Sr2Ca2SO3 (Imm2)

This crystal was modelled from SrCaO2 (I41/amd) by replacing 25% of the O by S in an ordered pattern.

How was it computed?
Structure relaxed by HSE06 in the program VASP. Also run on that structure: LMBJ (VASP). Relaxed separately: r2SCAN (VASP) and PBEsol (VASP).

Computing times, on virtual CPUs of a shared Intel Xeon server
Method | k-points | One run
HSE06 (VASP) | 3×3×3 | 6.8 min on 8 CPUs
PBEsol (VASP) | 7×7×7 | 3.4 min on 1 CPU
r2SCAN (VASP) | 7×7×7 | 4.4 min on 2 CPUs
LMBJ (VASP) | 7×7×7 | 4.6 min on 2 CPUs
One run is the wall time to compute the 8-atom cell from scratch, at fixed geometry with those k-points, plus any analysis of its bands, orbitals and charges, which differs between methods. Semilocal runs correct the energies, forces and stresses of HSE06 (VASP) for a coarse k-mesh, and a single run's time leaves them out.

A machine-learned potential finds that this structure, once disturbed, distorts and gains at least 18 meV per atom. The formation energy's elemental references include the S8 molecule. LMBJ is a local form of the modified Becke-Johnson model potential for band gaps. The HSE06 k-mesh is coarse, which can put its gap about 0.05 eV off.

What does the calculation predict?
Property | HSE06 | r2SCAN | LMBJ | PBEsol
Band gap (eV) | 4.14 | 3.22 | 4.09 | 2.64
Formation energy (eV/atom) | −2.561 | −2.757 | n/a | −2.570
Volume per atom (Å³) | 18.33 | 18.36 | n/a | 17.93
Harmonic-mean electron mass (m_e) | n/a | 0.506 | 0.625 | 0.487
Harmonic-mean hole mass (m_e) | n/a | 1.37 | 1.58 | 1.07
Mean electronic permittivity | n/a | n/a | n/a | 4.31

In HSE06 the valence edge is mainly O p and S p; the conduction edge is mainly Ca d and Sr d.

What is known of its stability?
At 0 K, PBEsol finds it unstable, with imaginary vibration at the zone centre (down to 138i cm⁻¹).

Where are the atoms?
The crystal is orthorhombic (Imm2). Its primitive cell in POSCAR format:
Sr2Ca2SO3
1.0
-2.6203 2.706 5.1709
2.6203 -2.706 5.1709
2.6203 2.706 -5.1709
S O Ca Sr
1 3 2 2
Direct
0.7609 0.7609 0
0.9977 0.4977 0.5
0.5149 0.0149 0.5
0.2408 0.2408 0
0.0213 0.0213 0
0.7433 0.2433 0.5
0.242 0.742 0.5
0.4792 0.4792 0